Monoclinic Hf2Ti2N4Br3Cl from first principles

This crystal was modelled from HfTiN2Cl2 (P21/m; itself made from TiNCl by substitution) by replacing 75% of the Cl by Br in an ordered pattern.

Method
PBE+D3(BJ): plane-wave DFT (GPAW), gave the structure
SevenNet-0+D3(BJ): machine-learned potential, relaxed for itself
LDA: plane-wave DFT (VASP), at the PBE+D3(BJ) geometry

Computing times, on virtual CPUs of a shared server
Method | k-points | One run
PBE+D3(BJ) (GPAW) | 3×7×3 | 3.3 min on 6 CPUs
LDA (VASP) | 3×7×3 | not given
SevenNet-0+D3(BJ) | n/a | under 1 s on 1 CPU
One run is the wall time to compute the 12-atom cell from scratch, at fixed geometry with those k-points, plus any analysis of its bands, orbitals and charges, which differs between methods.

The formation energy's elemental references include the Br2 molecule.

Properties
Property | Method and value
Band gap (eV) | PBE+D3(BJ) gives 1.13, LDA gives 1.02
Formation energy (eV/atom) | PBE+D3(BJ) gives −1.661, SevenNet-0+D3(BJ) gives −1.746
Volume per atom (Å³) | PBE+D3(BJ) gives 19.20, SevenNet-0+D3(BJ) gives 18.94
Bulk modulus (GPa) | SevenNet-0+D3(BJ) gives 43

In PBE+D3(BJ) the gap is direct; the valence edge is mainly N p; the conduction edge is mainly Ti d and Hf d.

Stability
At 0 K, SevenNet-0+D3(BJ) finds no imaginary vibration in a supercell of 48 atoms. Its PBE+D3(BJ) energy of mixing from HfTiN2Cl2 and HfTiN2Br2 in the P21/m structure is −3 meV/atom.

Structure
The crystal is monoclinic (Pm). Its primitive cell in extended XYZ format, in Å:
12
Lattice="8.0329 0 0.0043 0 3.4462 0 -4.0123 0 8.3228" pbc="T T T"
N 0.957 2.585 0.346
N 3.062 0.862 7.948
N 5.067 2.585 0.308
N -1.041 0.862 7.996
Br 3.019 0.862 2.976
Br -1.011 0.862 2.696
Br 5.064 2.585 5.608
Cl 0.964 2.585 5.487
Ti -3.019 0.862 7.588
Ti 7.04 2.585 0.713
Hf 1.01 0.862 7.401
Hf 3.012 2.585 0.896